Tetragonal SrFeRhP2 from first principles

SrFeRhP2 was derived from BaMnRhP2 (I-4m2) by replacing Mn by Fe, then replacing Ba by Sr.

Method
We optimised the atoms and lattice with plane-wave r2SCAN in our DFT code, keeping the symmetry. For comparison we relaxed it with the hybrid HSE06 (our DFT code), PBEsol (our DFT code) and the machine-learned potential MACE-MPA-0.

Computing times, on virtual CPUs of a shared AMD EPYC server
Method | k-points | One run
r2SCAN (our DFT code) | 9×9×9 | 42 s on 1 CPU
r2SCAN (VASP) | 9×9×9 | not given
PBEsol (our DFT code) | 9×9×9 | 29 s on 1 CPU
LAK (VASP) | 9×9×9 | not given
HSE06 (our DFT code) | 7×7×7 | 71 s on 2 CPUs
MACE-MPA-0 | n/a | under 1 s on 1 CPU
PBEsol+DMFT (w2dynamics) | 12×12×12 | not given
One run is the wall time to compute the 5-atom cell from scratch, at fixed geometry with those k-points, plus any analysis of its bands, orbitals and charges, which differs between methods. DMFT's k-points and times are for primitive cells, which can have fewer atoms, and one run covers its bands and all the iterations of its loop.

The properties listed below are for a state with no moment on Fe. The formation energy's elemental references include orthorhombic P. HSE06 tends to make a metal's bands too wide and its moments too large, so a GGA is often nearer to measurement. The density of states is a broadened average over interpolated bands, and can be 20% or more from the value at the Fermi level itself.

Properties
Formation energy (eV/atom): r2SCAN gives −0.889, HSE06 gives −0.726, PBEsol gives −0.954, MACE-MPA-0 gives −0.868
Volume per atom (Å³): r2SCAN gives 17.55, HSE06 gives 17.25, PBEsol gives 16.99, MACE-MPA-0 gives 17.73
Bulk modulus (GPa): HSE06 gives 100, PBEsol gives 97, MACE-MPA-0 gives 83
Density of states at E_F (states/eV per atom): r2SCAN gives 0.36, HSE06 gives 0.26, PBEsol gives 0.43
Shear modulus (GPa): HSE06 gives 59, PBEsol gives 56, MACE-MPA-0 gives 35
Debye temperature from elasticity (K): HSE06 gives 404, PBEsol gives 391, MACE-MPA-0 gives 315
Highest phonon at Γ (cm⁻¹): r2SCAN gives 398, HSE06 gives 412, PBEsol gives 401, MACE-MPA-0 gives 319

It has no band gap in r2SCAN. It has none in HSE06 either. Dynamical mean-field theory (PBEsol+DMFT in w2dynamics; U = 6.6 eV and J = 0.82 eV on Fe d; U = 4.5 eV and J = 0.67 eV on Rh d; a static U of 2 eV on P p) describes the paramagnet at 600 K. Such results depend on U and J, and some true Mott insulators stay metals. The paramagnet is a Fermi liquid. It has a mass enhancement of 1.2 and no large unscreened d moment.

Stability
At 0 K, r2SCAN finds no imaginary vibration at the zone centre.

Structure
The crystal is tetragonal (I-4m2). Its primitive cell in POSCAR format:
SrFeRhP2
1.0
0 -3.8598 0
-3.8598 0 0
1.9299 1.9299 -5.8903
P Fe Rh Sr
2 1 1 1
Direct
0.6491 0.6491 0.2982
0.3509 0.3509 0.7018
0.75 0.25 0.5
0.25 0.75 0.5
0 0 0